Computed properties of YTiIr2Al (I-4m2)

The starting structure is a calculated one from the Alexandria database (agm005017503).

How was it computed?
r2SCAN: meta-GGA DFT (our DFT code), gave the structure
HSE06: hybrid DFT (our DFT code), at the r2SCAN geometry
PBEsol: plane-wave DFT (our DFT code), relaxed for itself
MACE-MPA-0: machine-learned potential, relaxed for itself

Computing times, on virtual CPUs of a shared AMD EPYC server
Method | k-points | One run
r2SCAN (our DFT code) | 10×10×10 | 60 s on 1 CPU
r2SCAN (VASP) | 10×10×10 | not given
PBEsol (our DFT code) | 10×10×10 | 38 s on 1 CPU
r2SCAN+SOC (our DFT code) | 10×10×10 | 90 s on 2 CPUs
HSE06 (our DFT code) | 10×10×10 | 61 s on 8 CPUs
MACE-MPA-0 | n/a | under 1 s on 1 CPU
PBEsol+DMFT (w2dynamics) | 10×10×10 | not given
One run is the wall time to compute the 5-atom cell from scratch, at fixed geometry with those k-points, plus any analysis of its bands, orbitals and charges, which differs between methods. DMFT's k-points and times are for primitive cells, which can have fewer atoms, and one run covers its bands and all the iterations of its loop.

HSE06 tends to make a metal's bands too wide and its moments too large, so a GGA is often nearer to measurement. The density of states is a broadened average over interpolated bands, and can be 20% or more from the value at the Fermi level itself.

Where are the atoms?
{"space_group": "I-4m2 (No. 119)", "abc_angstrom": [4.02, 4.02, 11.395], "angles": [90, 90, 90], "sites": [["Al", "2c", 0, 0.5, 0.25], ["Ti", "2d", 0.5, 0, 0.25], ["Y", "2a", 0, 0, 0], ["Ir", "4e", 0, 0, 0.3852]]}

What does the calculation predict?
Property | r2SCAN | HSE06 | PBEsol | MACE-MPA-0
Formation energy (eV/atom) | −0.978 | n/a | −0.843 | −0.886
Volume per atom (Å³) | 18.42 | n/a | 18.08 | 18.64
Bulk modulus (GPa) | n/a | n/a | 155 | 137
Density of states at E_F (states/eV per atom) | 0.69 | 0.53 | 0.75 | n/a
Shear modulus (GPa) | n/a | n/a | 28 | 34
Debye temperature from elasticity (K) | n/a | n/a | 214 | 237
Highest phonon at Γ (cm⁻¹) | n/a | n/a | 360 | 326

It has no band gap in r2SCAN. It has none in HSE06 either. Dynamical mean-field theory (PBEsol+DMFT in w2dynamics; U = 3.7 eV and J = 0.57 eV on Ti d) describes the paramagnet at 600 K. Such results depend on U and J. The paramagnet is a Fermi liquid. It has a mass enhancement of 1.0 and no large unscreened d moment.

What is known of its stability?
At 0 K, PBEsol finds no imaginary vibration at the zone centre.